Computed properties of Ti4CrWAl4 (P4/m)

Ti4CrWAl4 was modelled from Ti2MoGa2 (P4/mbm) by replacing Mo by Cr, then replacing 50% of the Cr by W in an ordered pattern, then replacing Ga by Al.

Method
Structure relaxed by PBEsol in the program VASP. Relaxed separately: the machine-learned potential PET-OMat-S and r2SCAN (VASP).

Computing times, on virtual CPUs of a shared Intel Xeon server
Method | k-points | One run
PBEsol (VASP) | 5×5×9 | not given
OFR2 (VASP) | 5×5×9 | not given
r2SCAN (VASP) | 5×5×9 | not given
PET-OMat-S | n/a | under 1 s on 1 CPU
PBEsol+DMFT (w2dynamics) | 10×6×6 | 10 min on 8 CPUs
One run is the wall time to compute the 10-atom cell from scratch, at fixed geometry with those k-points, plus any analysis of its bands, orbitals and charges, which differs between methods. DMFT's k-points and times are for primitive cells, which can have fewer atoms, and one run covers its bands and all the iterations of its loop.

A machine-learned potential finds that this structure, once disturbed, distorts and gains at least 113 meV per atom. The density of states is a broadened average over interpolated bands, and can be 20% or more from the value at the Fermi level itself. The spins were started parallel, and another order may lie lower.

Structure
The crystal is tetragonal (P4/m). Its primitive cell in extended XYZ format, in Å:
10
Lattice="6.9039 0 0 0 6.9039 0 0 0 3.3351" pbc="T T T"
Ti 0.99 4.836 0
Ti 5.914 2.068 0
Ti 2.068 0.99 0
Ti 4.836 5.914 0
Al 2.671 5.888 1.668
Al 4.233 1.016 1.668
Al 1.016 2.671 1.668
Al 5.888 4.233 1.668
W 0 0 1.668
Cr 3.452 3.452 1.668

Properties
Method | Formation energy (eV/atom) | Spin moment per atom (μB) | Volume per atom (Å³) | Density of states within 0.4 eV of E_F (states/eV per atom)
PBEsol | −0.123 | 0.27 | 15.90 | 0.75
PET-OMat-S | −0.143 | n/a | 16.31 | n/a
r2SCAN | −0.212 | 0.31 | 16.39 | 0.63

It has no band gap in PBEsol, and the states at the Fermi level are mainly Ti d and Cr d. r2SCAN-L in the program VASP has no result, as it failed a test of convergence. Dynamical mean-field theory (PBEsol+DMFT in w2dynamics; U = 4.5 eV and J = 0.7 eV on Cr d; U = 3.7 eV and J = 0.57 eV on Ti d) describes the paramagnet at 600 K. Such results depend on U and J. The paramagnet is a metal whose carriers scatter off the localised d electrons of Cr, so no mass enhancement is given. It has unscreened d moments of up to 3.9 μB.

Stability
At 0 K, PET-OMat-S finds almost no stiffness against one strain.